Relaxed structures: CdIn2S4

In CdIn2S4, every In atom was replaced by Al, Sc or Ga. Each began in the structure of CdIn2S4, and the atoms and the lattice relaxed within its symmetry.

CdIn2S4 (Fd-3m), relaxed in PBEsol (GPAW):
{"group": "Fd-3m", "origin": 2, "cell": {"a": 10.835}, "sites": [["Cd", "8a", 0.125, 0.125, 0.125], ["In", "16d", 0, 0, 0.5], ["S", "32e", 0.0092, 0.0092, 0.7408]]}
